CsNaCdTe2 (I-4m2)

This crystal was built from CsNaCdS2 (I-4m2) by replacing S by Te.

Method
Quantum ESPRESSO relaxed the cell in PBEsol, with GBRV 1.5 ultrasoft PBEsol pseudopotentials, cutoffs of 45 Ry for the orbitals and 360 Ry for the density, and Gaussian smearing of 0.02 eV. That geometry also served for the hybrid HSE06 (VASP). A copy was also relaxed with the machine-learned potential PET-OMAD-S and r2SCAN (VASP).

Computing times, on virtual CPUs of a shared Intel Xeon server
Method | k-points | One run
PBEsol (Quantum ESPRESSO) | 6×6×6 | 3.1 min on 1 CPU
r2SCAN (VASP) | 6×6×6 | not given
r2SCAN-L (VASP) | 6×6×6 | not given
HSE06 (VASP) | 3×3×3 | not given
DSH (VASP) | 3×3×3 | not given
PET-OMAD-S | n/a | under 1 s on 1 CPU
One run is the wall time to compute the 5-atom cell from scratch, at fixed geometry with those k-points, plus any analysis of its bands, orbitals and charges, which differs between methods. One run of DSH (VASP) leaves out the run for its permittivity.

Spin-orbit coupling is left out of the properties listed below, though the crystal holds Te.

Structure
The crystal is tetragonal (I-4m2). Its primitive cell in fractional coordinates:
a, b, c = 4.758, 4.758, 8.424 Å; α, β, γ = 106.4°, 106.4°, 90°
Na 0.25 0.75 0.5
Te 0.6374 0.6374 0.2748
Te 0.3626 0.3626 0.7252
Cd 0.75 0.25 0.5
Cs 0 0 0

Properties
Property | Method and value
Band gap (eV) | PBEsol gives 1.11, HSE06 gives 1.97, r2SCAN gives 1.67
Formation energy (eV/atom) | PBEsol gives −0.797, PET-OMAD-S gives −0.803, r2SCAN gives −1.017
Volume per atom (Å³) | PBEsol gives 34.97, PET-OMAD-S gives 34.93, r2SCAN gives 36.83
Bulk modulus (GPa) | PBEsol gives 18, PET-OMAD-S gives 17
Harmonic-mean electron mass (m_e) | PBEsol gives 0.154, r2SCAN gives 0.202
Harmonic-mean hole mass (m_e) | PBEsol gives 0.34, r2SCAN gives 0.54
Shear modulus (GPa) | PBEsol gives 10, PET-OMAD-S gives 10
Debye temperature from elasticity (K) | PBEsol gives 146, PET-OMAD-S gives 143

In PBEsol the gap is direct; the valence edge is mainly Te p.

Stability
At 0 K, PBEsol finds no imaginary vibration at the zone centre.